Relaxed structures: La2NiO4

Shear strain was applied to La2NiO4 between [001] and [110]. The strain is the decrease of the right angle between them, in hundredths of a radian. Only the atoms relaxed in the strained cells.

La2NiO4 (Fmmm), spin-polarized, unstable to distortion according to a learned potential, relaxed in r2SCAN (VASP):
{"group": "Fmmm", "cell": {"a": 5.476, "b": 5.478, "c": 12.493}, "sites": [["La", "8i", 0, 0, 0.364], ["Ni", "4a", 0, 0, 0], ["O", "8e", 0.25, 0.25, 0], ["O", "8i", 0, 0, 0.177]]}

La2NiO4 (Fmmm), +2.25% shear strain between [001] and [110], spin-polarized, relaxed in r2SCAN (VASP):
{"group": "C2/m", "cell": {"a": 12.495, "b": 5.478, "c": 5.476, "beta": 91.29}, "sites": [["La", "4i", 0.1361, 0.5, 0.0011], ["La", "4i", 0.1361, 0, 0.5009], ["Ni", "2a", 0, 0, 0], ["Ni", "2d", 0, 0.5, 0.5], ["O", "4i", 0.177, 0.5, 0.4995], ["O", "4i", 0.177, 0, 0.9996], ["O", "8j", 0, 0.25, 0.75]]}

La2NiO4 (Fmmm), +2.25% shear strain between [001] and [110], spin-polarized, relaxed in PBEsol (VASP):
{"group": "C2/m", "cell": {"a": 12.415, "b": 5.412, "c": 5.408, "beta": 91.29}, "sites": [["La", "4i", 0.1358, 0, 0.5006], ["La", "4i", 0.1358, 0.5, 0.0006], ["Ni", "2a", 0, 0, 0], ["Ni", "2d", 0, 0.5, 0.5], ["O", "4i", 0.1765, 0.5, 0.4995], ["O", "4i", 0.1765, 0, 0.9997], ["O", "8j", 0, 0.25, 0.75]]}

La2NiO4 (Fmmm), +4.5% shear strain between [001] and [110], spin-polarized, relaxed in r2SCAN (VASP) (doubtful: the cell's symmetry or starting geometry may have kept it from a lower structure):
{"group": "C2/m", "cell": {"a": 12.497, "b": 5.478, "c": 5.477, "beta": 92.58}, "sites": [["La", "4i", 0.1361, 0.5, 0.0007], ["La", "4i", 0.1361, 0, 0.5023], ["Ni", "2a", 0, 0, 0], ["Ni", "2d", 0, 0.5, 0.5], ["O", "4i", 0.1771, 0, 0.9966], ["O", "4i", 0.1771, 0.5, 0.502], ["O", "8j", 0.0007, 0.2501, 0.25]]}

La2NiO4 (Fmmm), +4.5% shear strain between [001] and [110], spin-polarized, relaxed in PBEsol (VASP):
{"group": "C2/m", "cell": {"a": 12.417, "b": 5.412, "c": 5.409, "beta": 92.58}, "sites": [["La", "4i", 0.1358, 0.5, 0.0012], ["La", "4i", 0.1359, 0, 0.5014], ["Ni", "2a", 0, 0, 0], ["Ni", "2d", 0, 0.5, 0.5], ["O", "4i", 0.1765, 0, 0.9986], ["O", "4i", 0.1765, 0.5, 0.4995], ["O", "8j", 0.0001, 0.25, 0.25]]}

La2NiO4 (Fmmm), +6.75% shear strain between [001] and [110], spin-polarized, relaxed in r2SCAN (VASP) (doubtful: the cell's symmetry or starting geometry may have kept it from a lower structure):
{"group": "C2/m", "cell": {"a": 12.501, "b": 5.478, "c": 5.479, "beta": 93.87}, "sites": [["La", "4i", 0.1361, 0.5, 0.0021], ["La", "4i", 0.1362, 0, 0.5026], ["Ni", "2a", 0, 0, 0], ["Ni", "2d", 0, 0.5, 0.5], ["O", "4i", 0.1771, 0, 0.9981], ["O", "4i", 0.1771, 0.5, 0.4999], ["O", "8j", 0.0002, 0.25, 0.25]]}

La2NiO4 (Fmmm), +6.75% shear strain between [001] and [110], spin-polarized, relaxed in PBEsol (VASP):
{"group": "C2/m", "cell": {"a": 12.421, "b": 5.412, "c": 5.411, "beta": 93.87}, "sites": [["La", "4i", 0.1359, 0.5, 0.002], ["La", "4i", 0.1359, 0, 0.5021], ["Ni", "2a", 0, 0, 0], ["Ni", "2d", 0, 0.5, 0.5], ["O", "4i", 0.1765, 0, 0.9984], ["O", "4i", 0.1765, 0.5, 0.4989], ["O", "8j", 0.0001, 0.25, 0.25]]}
